Crystal record: YCu2As2 (P-3m1)

This crystal was modelled from UCu2As2 (P-3m1) by replacing U by Y.

Our DFT code relaxed the cell in PBEsol, with our DFT code's soft PAW datasets, plane waves to 420 eV, Gaussian smearing of 0.1 eV. That geometry also served for the hybrid HSE06 (our DFT code). A copy was also relaxed with the machine-learned potential MACE-MPA-0 and r2SCAN (VASP).

Computing times, on virtual CPUs of a shared AMD EPYC server
Method | k-points | One run
PBEsol (our DFT code) | 10×10×6 | 29 s on 1 CPU
r2SCAN (VASP) | 10×10×6 | not given
HSE06 (our DFT code) | 8×8×5 | 35 s on 16 CPUs
MACE-MPA-0 | n/a | under 1 s on 1 CPU
One run is the wall time to compute the 5-atom cell from scratch, at fixed geometry with those k-points, plus any analysis of its bands, orbitals and charges, which differs between methods.

HSE06 tends to make a metal's bands too wide and its moments too large, so a GGA is often nearer to measurement. The density of states is a broadened average over interpolated bands, and can be 20% or more from the value at the Fermi level itself.

The crystal is trigonal (P-3m1). Its primitive cell in POSCAR format:
YCu2As2
1.0
2.0136 -3.4876 0
2.0136 3.4876 0
0 0 6.425
Cu As Y
2 2 1
Direct
0.6667 0.3333 0.3538
0.3333 0.6667 0.6462
0.6667 0.3333 0.7355
0.3333 0.6667 0.2645
0 0 0

At 0 K, MACE-MPA-0 finds no imaginary vibration in a supercell of 40 atoms.

Method | Formation energy (eV/atom) | Volume per atom (Å³) | Bulk modulus (GPa) | Density of states at E_F (states/eV per atom)
PBEsol | −0.628 | 18.05 | n/a | 0.43
HSE06 | n/a | n/a | n/a | 0.36
MACE-MPA-0 | −0.628 | 18.80 | 91 | n/a
r2SCAN | −0.737 | 18.61 | n/a | 0.45

It has no band gap in PBEsol, and the states at the Fermi level are mainly As p and Cu d. It has none in HSE06 either.